Computed properties of SrSbVO5 (P-1)

This crystal was modelled from SrBiVO5 (P-1) by replacing Bi by Sb.

HSE06: hybrid DFT (VASP), gave the structure
r2SCAN: meta-GGA DFT (VASP), relaxed for itself
LDA+U: local-orbital DFT (SIESTA; U = 2.5 eV on V 3d), at the HSE06 geometry

Computing times, on virtual CPUs of a shared Intel Xeon server
Method | k-points | One run
HSE06 (VASP) | 2×2×2 | not given
r2SCAN (VASP) | 5×4×5 | not given
LDA+U (SIESTA) | 5×4×5 | 1.7 min on 4 CPUs
MS1 (VASP) | 5×4×5 | not given
One run is the wall time to compute the 16-atom cell from scratch, at fixed geometry with those k-points, plus any analysis of its bands, orbitals and charges, which differs between methods. Semilocal runs correct the energies, forces and stresses of HSE06 (VASP) for a coarse k-mesh, and a single run's time leaves them out.

Spin-orbit coupling is left out of the properties listed below, though the crystal holds Sb. The HSE06 k-mesh is coarse, which can put its gap about 0.1 eV off.

{"space_group": "P-1 (No. 2)", "abc_angstrom": [5.882, 7.091, 7.313], "angles": [105.93, 111.07, 100.57], "sites": [["O", "2i", 0.0288, 0.4009, 0.232], ["O", "2i", 0.0377, 0.2199, 0.6105], ["O", "2i", 0.7298, 0.0043, 0.0293], ["O", "2i", 0.6162, 0.3054, 0.3536], ["O", "2i", 0.3689, 0.7896, 0.3092], ["V", "2i", 0.1782, 0.6599, 0.388], ["Sr", "2i", 0.1805, 0.0992, 0.3209], ["Sb", "2i", 0.6054, 0.2487, 0.0587]]}

Property | HSE06 | r2SCAN | LDA+U
Band gap (eV) | 3.53 | 2.35 | 2.56
Formation energy (eV/atom) | −2.434 | −2.574 | n/a
Volume per atom (Å³) | 16.24 | 15.73 | n/a
Harmonic-mean electron mass (m_e) | n/a | 2.506 | n/a
Harmonic-mean hole mass (m_e) | n/a | 1.47 | n/a

In HSE06 the gap is indirect; the valence edge is mainly O p and Sb s.

At 0 K, the machine-learned potential PET-OMat-S+D3(BJ) finds no imaginary vibration in a supercell of 32 atoms.